Relaxed structures: Pb3SnTi2O9

In Pb3SnTi2O9 at 1.5 GPa, every Ti atom was replaced by Nb or Hf. Each began in the structure of Pb3SnTi2O9, and the atoms and the lattice relaxed at 1.5 GPa within its symmetry.

Pb3SnNb2O9 (P4/mmm), at 1.5 GPa, relaxed in r2SCAN (VASP):
{"group": "P4/mmm", "cell": {"a": 4.054, "c": 12.193}, "sites": [["Nb", "2h", 0.5, 0.5, 0.164], ["O", "1c", 0.5, 0.5, 0], ["O", "2e", 0, 0.5, 0.5], ["O", "2h", 0.5, 0.5, 0.3323], ["O", "4i", 0, 0.5, 0.1638], ["Pb", "1a", 0, 0, 0], ["Pb", "2g", 0, 0, 0.3349], ["Sn", "1d", 0.5, 0.5, 0.5]]}

Pb3SnNb2O9 (P4/mmm), at 1.5 GPa, relaxed in PBEsol (VASP):
{"group": "P4/mmm", "cell": {"a": 4.039, "c": 12.143}, "sites": [["Nb", "2h", 0.5, 0.5, 0.1639], ["O", "1c", 0.5, 0.5, 0], ["O", "2e", 0, 0.5, 0.5], ["O", "2h", 0.5, 0.5, 0.331], ["O", "4i", 0, 0.5, 0.1632], ["Pb", "1a", 0, 0, 0], ["Pb", "2g", 0, 0, 0.335], ["Sn", "1d", 0.5, 0.5, 0.5]]}

Pb3SnHf2O9 (P4/mmm), at 1.5 GPa, relaxed in r2SCAN (VASP):
{"group": "P4/mmm", "cell": {"a": 4.102, "c": 12.242}, "sites": [["Hf", "2h", 0.5, 0.5, 0.1673], ["O", "1c", 0.5, 0.5, 0], ["O", "2e", 0, 0.5, 0.5], ["O", "2h", 0.5, 0.5, 0.3351], ["O", "4i", 0, 0.5, 0.1669], ["Pb", "1a", 0, 0, 0], ["Pb", "2g", 0, 0, 0.3357], ["Sn", "1d", 0.5, 0.5, 0.5]]}

Pb3SnHf2O9 (P4/mmm), at 1.5 GPa, relaxed in PBEsol (VASP):
{"group": "P4/mmm", "cell": {"a": 4.094, "c": 12.204}, "sites": [["Hf", "2h", 0.5, 0.5, 0.1672], ["O", "1c", 0.5, 0.5, 0], ["O", "2e", 0, 0.5, 0.5], ["O", "2h", 0.5, 0.5, 0.3349], ["O", "4i", 0, 0.5, 0.1667], ["Pb", "1a", 0, 0, 0], ["Pb", "2g", 0, 0, 0.3356], ["Sn", "1d", 0.5, 0.5, 0.5]]}
